Relaxed structures: Cs2SnCl3Br

In Cs2SnCl3Br, one Sn atom in 5 was replaced by Ga, In or Sb. All runs used one cell of 35 atoms, in which the atoms and the lattice relaxed.

Cs2SnCl3Br (I4mm), relaxed in r2SCANh (VASP):
{"group": "I4mm", "cell": {"a": 5.545, "c": 17.763}, "sites": [["Br", "2a", 0, 0, 0.1966], ["Cl", "2a", 0, 0, 0.522], ["Cl", "4b", 0, 0.5, 0.3654], ["Cs", "2a", 0, 0, 0.7208], ["Cs", "2a", 0, 0, 0.9985], ["Sn", "2a", 0, 0, 0.3674]]}

Ga substituting for Sn in Cs2SnCl3Br (I4mm), 1 in 5, spin-polarized, relaxed in r2SCAN (our DFT code):
{"group": "I4", "cell": {"a": 12.199, "c": 17.801}, "sites": [["Br", "2a", 0, 0, 0.5983], ["Br", "8c", 0.101, 0.2992, 0.1026], ["Cl", "2a", 0, 0, 0.2866], ["Cl", "4b", 0, 0.5, 0.4345], ["Cl", "8c", 0.0946, 0.7986, 0.934], ["Cl", "8c", 0.095, 0.811, 0.4361], ["Cl", "8c", 0.1062, 0.3009, 0.7786], ["Cs", "2a", 0, 0, 0.0807], ["Cs", "2a", 0, 0, 0.7977], ["Cs", "8c", 0.0975, 0.2955, 0.3012], ["Cs", "8c", 0.0981, 0.2961, 0.5788], ["Ga", "2a", 0, 0, 0.4306], ["Sn", "8c", 0.1081, 0.3015, 0.9327]]}

Ga substituting for Sn in Cs2SnCl3Br (I4mm), 1 in 5, spin-polarized, relaxed in PBEsol (our DFT code):
{"group": "I4", "cell": {"a": 12.086, "c": 17.482}, "sites": [["Br", "2a", 0, 0, 0.5984], ["Br", "8c", 0.1014, 0.2991, 0.1025], ["Cl", "2a", 0, 0, 0.285], ["Cl", "4b", 0, 0.5, 0.4337], ["Cl", "8c", 0.095, 0.7988, 0.9339], ["Cl", "8c", 0.0955, 0.8103, 0.4376], ["Cl", "8c", 0.1114, 0.3005, 0.7765], ["Cs", "2a", 0, 0, 0.0809], ["Cs", "2a", 0, 0, 0.7984], ["Cs", "8c", 0.0963, 0.2919, 0.3016], ["Cs", "8c", 0.0983, 0.2968, 0.579], ["Ga", "2a", 0, 0, 0.4339], ["Sn", "8c", 0.1083, 0.3014, 0.9327]]}

Ga substituting for Sn in Cs2SnCl3Br (I4mm), 1 in 5, spin-polarized, relaxed in HSE06 (our DFT code) (doubtful):
{"group": "I4", "cell": {"a": 12.275, "c": 17.929}, "sites": [["Br", "2a", 0, 0, 0.5979], ["Br", "8c", 0.1017, 0.2988, 0.1024], ["Cl", "2a", 0, 0, 0.288], ["Cl", "4b", 0, 0.5, 0.4338], ["Cl", "8c", 0.0944, 0.8109, 0.4359], ["Cl", "8c", 0.0948, 0.7984, 0.9332], ["Cl", "8c", 0.1073, 0.301, 0.7798], ["Cs", "2a", 0, 0, 0.0811], ["Cs", "2a", 0, 0, 0.7969], ["Cs", "8c", 0.0972, 0.2947, 0.3003], ["Cs", "8c", 0.0975, 0.2952, 0.5803], ["Ga", "2a", 0, 0, 0.4303], ["Sn", "8c", 0.1075, 0.3014, 0.9325]]}

Ga substituting for Sn in Cs2SnCl3Br (I4mm), 1 in 5, spin-polarized, relaxed in r2SCANh (VASP) (doubtful):
{"group": "I4", "cell": {"a": 12.171, "c": 17.782}, "sites": [["Br", "2a", 0, 0, 0.5989], ["Br", "8c", 0.1009, 0.299, 0.1029], ["Cl", "2a", 0, 0, 0.2871], ["Cl", "4b", 0, 0.5, 0.435], ["Cl", "8c", 0.0939, 0.8118, 0.4355], ["Cl", "8c", 0.0941, 0.7985, 0.9341], ["Cl", "8c", 0.1051, 0.3012, 0.7787], ["Cs", "2a", 0, 0, 0.0807], ["Cs", "2a", 0, 0, 0.7975], ["Cs", "8c", 0.0978, 0.295, 0.579], ["Cs", "8c", 0.0982, 0.297, 0.3012], ["Ga", "2a", 0, 0, 0.4283], ["Sn", "8c", 0.1081, 0.3015, 0.9328]]}

In substituting for Sn in Cs2SnCl3Br (I4mm), 1 in 5, spin-polarized, relaxed in r2SCAN (our DFT code):
{"group": "I4", "cell": {"a": 12.352, "c": 17.764}, "sites": [["Br", "2a", 0, 0, 0.5997], ["Br", "8c", 0.0999, 0.2995, 0.1031], ["Cl", "2a", 0, 0, 0.2812], ["Cl", "4b", 0, 0.5, 0.4339], ["Cl", "8c", 0.0979, 0.7995, 0.9341], ["Cl", "8c", 0.0984, 0.8044, 0.4364], ["Cl", "8c", 0.1036, 0.2995, 0.7778], ["Cs", "2a", 0, 0, 0.0798], ["Cs", "2a", 0, 0, 0.7999], ["Cs", "8c", 0.0986, 0.2968, 0.3018], ["Cs", "8c", 0.0998, 0.3002, 0.5787], ["In", "2a", 0, 0, 0.434], ["Sn", "8c", 0.1026, 0.3003, 0.9325]]}

In substituting for Sn in Cs2SnCl3Br (I4mm), 1 in 5, spin-polarized, relaxed in PBEsol (our DFT code) (doubtful):
{"group": "I4", "cell": {"a": 12.216, "c": 17.483}, "sites": [["Br", "2a", 0, 0, 0.6024], ["Br", "8c", 0.1, 0.3005, 0.1027], ["Cl", "2a", 0, 0, 0.2772], ["Cl", "4b", 0, 0.5, 0.4336], ["Cl", "8c", 0.0984, 0.8018, 0.4369], ["Cl", "8c", 0.0984, 0.8005, 0.9348], ["Cl", "8c", 0.1063, 0.2995, 0.7764], ["Cs", "2a", 0, 0, 0.0795], ["Cs", "2a", 0, 0, 0.8012], ["Cs", "8c", 0.099, 0.2947, 0.3017], ["Cs", "8c", 0.0997, 0.2991, 0.5792], ["In", "2a", 0, 0, 0.4343], ["Sn", "8c", 0.103, 0.3006, 0.9328]]}

In substituting for Sn in Cs2SnCl3Br (I4mm), 1 in 5, spin-polarized, relaxed in HSE06 (our DFT code):
{"group": "I4", "cell": {"a": 12.408, "c": 17.909}, "sites": [["Br", "2a", 0, 0, 0.6003], ["Br", "8c", 0.1, 0.3, 0.1026], ["Cl", "2a", 0, 0, 0.2809], ["Cl", "4b", 0, 0.5, 0.4328], ["Cl", "8c", 0.0977, 0.8024, 0.4361], ["Cl", "8c", 0.0983, 0.8003, 0.9333], ["Cl", "8c", 0.1052, 0.3, 0.7793], ["Cs", "2a", 0, 0, 0.0812], ["Cs", "2a", 0, 0, 0.7993], ["Cs", "8c", 0.0986, 0.2953, 0.3005], ["Cs", "8c", 0.0999, 0.2999, 0.5805], ["In", "2a", 0, 0, 0.4339], ["Sn", "8c", 0.103, 0.3005, 0.9322]]}

In substituting for Sn in Cs2SnCl3Br (I4mm), 1 in 5, spin-polarized, relaxed in r2SCANh (VASP):
{"group": "I4", "cell": {"a": 12.304, "c": 17.77}, "sites": [["Br", "2a", 0, 0, 0.6007], ["Br", "8c", 0.1, 0.3, 0.1031], ["Cl", "2a", 0, 0, 0.2798], ["Cl", "4b", 0, 0.5, 0.4337], ["Cl", "8c", 0.0976, 0.803, 0.4363], ["Cl", "8c", 0.098, 0.8002, 0.934], ["Cl", "8c", 0.1041, 0.3001, 0.7782], ["Cs", "2a", 0, 0, 0.08], ["Cs", "2a", 0, 0, 0.7998], ["Cs", "8c", 0.0991, 0.2961, 0.3013], ["Cs", "8c", 0.1002, 0.2999, 0.5792], ["In", "2a", 0, 0, 0.4337], ["Sn", "8c", 0.1031, 0.3006, 0.9324]]}

Sb substituting for Sn in Cs2SnCl3Br (I4mm), 1 in 5, spin-polarized, relaxed in r2SCAN (our DFT code):
{"group": "I4", "cell": {"a": 12.484, "c": 17.645}, "sites": [["Br", "2a", 0, 0, 0.4045], ["Br", "8c", 0.1001, 0.702, 0.8957], ["Cl", "2a", 0, 0, 0.7159], ["Cl", "4b", 0, 0.5, 0.0645], ["Cl", "8c", 0.0985, 0.7027, 0.2235], ["Cl", "8c", 0.1015, 0.1965, 0.0649], ["Cl", "8c", 0.1029, 0.205, 0.5655], ["Cs", "2a", 0, 0, 0.1995], ["Cs", "2a", 0, 0, 0.922], ["Cs", "8c", 0.1019, 0.6958, 0.4227], ["Cs", "8c", 0.1025, 0.6963, 0.6963], ["Sb", "2a", 0, 0, 0.5667], ["Sn", "8c", 0.1002, 0.7006, 0.0672]]}

Sb substituting for Sn in Cs2SnCl3Br (I4mm), 1 in 5, spin-polarized, relaxed in PBEsol (our DFT code) (doubtful):
{"group": "I4", "cell": {"a": 12.325, "c": 17.371}, "sites": [["Br", "2a", 0, 0, 0.0032], ["Br", "8c", 0.0999, 0.7025, 0.4958], ["Cl", "2a", 0, 0, 0.3174], ["Cl", "4b", 0, 0.5, 0.1631], ["Cl", "8c", 0.0952, 0.702, 0.8253], ["Cl", "8c", 0.099, 0.1987, 0.6642], ["Cl", "8c", 0.1002, 0.1988, 0.1657], ["Cs", "2a", 0, 0, 0.5221], ["Cs", "2a", 0, 0, 0.7987], ["Cs", "8c", 0.1023, 0.6953, 0.0223], ["Cs", "8c", 0.1025, 0.6935, 0.2965], ["Sb", "2a", 0, 0, 0.1665], ["Sn", "8c", 0.1009, 0.7005, 0.6668]]}

Sb substituting for Sn in Cs2SnCl3Br (I4mm), 1 in 5, spin-polarized, relaxed in HSE06 (VASP):
{"group": "I4", "cell": {"a": 12.541, "c": 17.736}, "sites": [["Br", "2a", 0, 0, 0.6053], ["Br", "8c", 0.1, 0.702, 0.0957], ["Cl", "2a", 0, 0, 0.9138], ["Cl", "4b", 0, 0.5, 0.265], ["Cl", "8c", 0.0979, 0.7027, 0.4227], ["Cl", "8c", 0.1009, 0.1969, 0.2653], ["Cl", "8c", 0.1018, 0.2043, 0.7663], ["Cs", "2a", 0, 0, 0.1214], ["Cs", "2a", 0, 0, 0.4005], ["Cs", "8c", 0.1024, 0.6951, 0.621], ["Cs", "8c", 0.1032, 0.6956, 0.8974], ["Sb", "2a", 0, 0, 0.7668], ["Sn", "8c", 0.101, 0.7003, 0.2674]]}
